Computed properties of Co3Pt3NiSn (Amm2)

This crystal was built from Pd6NiGa (Cmmm) by replacing Ga by Sn, then replacing 50% of the Pd by Pt in an ordered pattern, then replacing Pd by Co.

How was it computed?
We optimised the atoms and lattice with plane-wave r2SCAN in VASP, keeping the symmetry. For comparison we relaxed it with PBEsol (VASP) and the machine-learned potential SevenNet-l3i5.

Computing times, on virtual CPUs of a shared Intel Xeon server
Method | k-points | One run
r2SCAN (VASP) | 7×7×9 | not given
r2SCAN (GPAW) | 7×7×9 | 24 min on 8 CPUs
PBEsol (VASP) | 7×7×9 | not given
SevenNet-l3i5 | n/a | 1.2 s on 1 CPU
PBEsol+DMFT (w2dynamics) | 10×6×6 | not given
One run is the wall time to compute the 8-atom cell from scratch, at fixed geometry with those k-points, plus any analysis of its bands, orbitals and charges, which differs between methods. DMFT's k-points and times are for primitive cells, which can have fewer atoms, and one run covers its bands and all the iterations of its loop.

r2SCAN tends to overstate a metal's moments. The spins were started parallel, and another order may lie lower.

Where are the atoms?
{"space_group": "Amm2 (No. 38)", "abc_angstrom": [3.684, 7.573, 7.968], "angles": [90, 90, 90], "sites": [["Ni", "2a", 0, 0, 0.9881], ["Sn", "2a", 0, 0, 0.4955], ["Co", "4d", 0, 0.2743, 0.2497], ["Pt", "2b", 0.5, 0, 0.244], ["Co", "2b", 0.5, 0, 0.7679], ["Pt", "4e", 0.5, 0.2399, 0.0025]]}

What does the calculation predict?
Formation energy (eV/atom): r2SCAN gives −0.126, PBEsol gives −0.090, SevenNet-l3i5 gives −0.138
Spin moment per atom (μB): r2SCAN gives 0.85, PBEsol gives 0.78
Volume per atom (Å³): r2SCAN gives 13.89, PBEsol gives 13.44, SevenNet-l3i5 gives 14.14
Bulk modulus (GPa): SevenNet-l3i5 gives 206

It has no band gap in r2SCAN. Dynamical mean-field theory (PBEsol+DMFT in w2dynamics; U = 7.3 eV and J = 0.88 eV on Co d; U = 8.5 eV and J = 0.93 eV on Ni d) describes the paramagnet at 600 K. Such results depend on U and J. The paramagnet is a metal whose quasiparticles are damped, so its mass enhancement is rough. It has a mass enhancement of 4.2 and unscreened d moments of up to 1.5 μB.

What is known of its stability?
At 0 K, SevenNet-l3i5 finds a vibration that is very soft or unstable.